ScInN2 (Pmn21)

The starting structure is that of InN (F-43m), with 1/2 of the In replaced by Sc in one ordered arrangement.

How was it computed?
r2SCAN: meta-GGA DFT (our DFT code), gave the structure
G0W0@PBE: many-body GW (VASP), at the r2SCAN geometry
PBEsol: plane-wave DFT (our DFT code), relaxed for itself

Computing times, on virtual CPUs of a shared Intel Xeon (Granite Rapids) server
Method | k-points | One run
r2SCAN (our DFT code) | 7×4×5 | 1.9 min on 1 CPU
PBEsol (our DFT code) | 7×4×5 | 62 s on 1 CPU
r2SCAN+D3(BJ) (our DFT code) | 7×4×5 | 36 s on 1 CPU
B3PW91 (PySCF) | 4×2×3 | not given
G0W0@PBE (VASP) | 3×2×2 | not given
One run is the wall time to compute the 8-atom cell from scratch, at fixed geometry with those k-points, plus any analysis of its bands, orbitals and charges, which differs between methods.

The G0W0@PBE gap is rough, as its k-mesh is coarse.

Where are the atoms?
data_ScInN2
_symmetry_space_group_name_H-M 'Pmn21'
_symmetry_Int_Tables_number 31
_cell_length_a 3.502
_cell_length_b 6.94
_cell_length_c 4.933
_cell_angle_alpha 90
_cell_angle_beta 90
_cell_angle_gamma 90
loop_
_atom_site_label
_atom_site_fract_x
_atom_site_fract_y
_atom_site_fract_z
N1 0 0.1309 0.7578
N2 0 0.6157 0.7409
Sc1 0 0.3775 0.0024
In1 0 0.8703 0.9989

Sc has 4 N at 2.09 to 2.11 Å; In has 4 N at 2.16 to 2.18 Å.

What does the calculation predict?
Property | r2SCAN | G0W0@PBE | PBEsol
Band gap (eV) | 1.87 | 2.29 | 1.53
Formation energy (eV/atom) | −0.971 | n/a | −0.842
Volume per atom (Å³) | 14.99 | n/a | 14.79
Mean static permittivity | 11.7 | n/a | 12.4
Bulk modulus (GPa) | n/a | n/a | 141
Harmonic-mean electron mass (m_e) | 0.348 | n/a | 0.344

In r2SCAN the gap is indirect; the valence edge is mainly N p. The hybrid B3PW91 in the program PySCF disagrees on the band gap, giving 2.88 eV.

What is known of its stability?
At 0 K, r2SCAN finds no imaginary vibration at the zone centre.